Relaxed structures: Na

Hydrostatic pressure was applied to Na. The atoms and the lattice relaxed at each pressure.

Na (Im-3m), relaxed in LDA (VASP):
{"group": "Im-3m", "cell": {"a": 4.039}, "sites": [["Na", "2a", 0, 0, 0]]}

Na (Im-3m), relaxed in revTPSS (VASP):
{"group": "Im-3m", "cell": {"a": 4.159}, "sites": [["Na", "2a", 0, 0, 0]]}

Na (Im-3m), at 2 GPa, relaxed in PBEsol (Quantum ESPRESSO):
{"group": "Im-3m", "cell": {"a": 3.93}, "sites": [["Na", "2a", 0, 0, 0]]}

Na (Im-3m), at 2 GPa, relaxed in LDA (VASP):
{"group": "Im-3m", "cell": {"a": 3.833}, "sites": [["Na", "2a", 0, 0, 0]]}

Na (Im-3m), at 4 GPa, relaxed in PBEsol (Quantum ESPRESSO):
{"group": "Im-3m", "cell": {"a": 3.784}, "sites": [["Na", "2a", 0, 0, 0]]}

Na (Im-3m), at 4 GPa, relaxed in LDA (VASP):
{"group": "Im-3m", "cell": {"a": 3.703}, "sites": [["Na", "2a", 0, 0, 0]]}

Na (Im-3m), at 4 GPa, relaxed in revTPSS (VASP):
{"group": "Im-3m", "cell": {"a": 3.793}, "sites": [["Na", "2a", 0, 0, 0]]}

Na (Im-3m), at 6 GPa, relaxed in PBEsol (Quantum ESPRESSO):
{"group": "Im-3m", "cell": {"a": 3.68}, "sites": [["Na", "2a", 0, 0, 0]]}

Na (Im-3m), at 6 GPa, relaxed in revTPSS (VASP):
{"group": "Im-3m", "cell": {"a": 3.678}, "sites": [["Na", "2a", 0, 0, 0]]}

Na (Im-3m), at 8 GPa, relaxed in PBEsol (Quantum ESPRESSO):
{"group": "Im-3m", "cell": {"a": 3.598}, "sites": [["Na", "2a", 0, 0, 0]]}

Na (Im-3m), at 8 GPa, relaxed in LDA (VASP):
{"group": "Im-3m", "cell": {"a": 3.535}, "sites": [["Na", "2a", 0, 0, 0]]}

Na (Im-3m), at 8 GPa, relaxed in revTPSS (VASP):
{"group": "Im-3m", "cell": {"a": 3.598}, "sites": [["Na", "2a", 0, 0, 0]]}
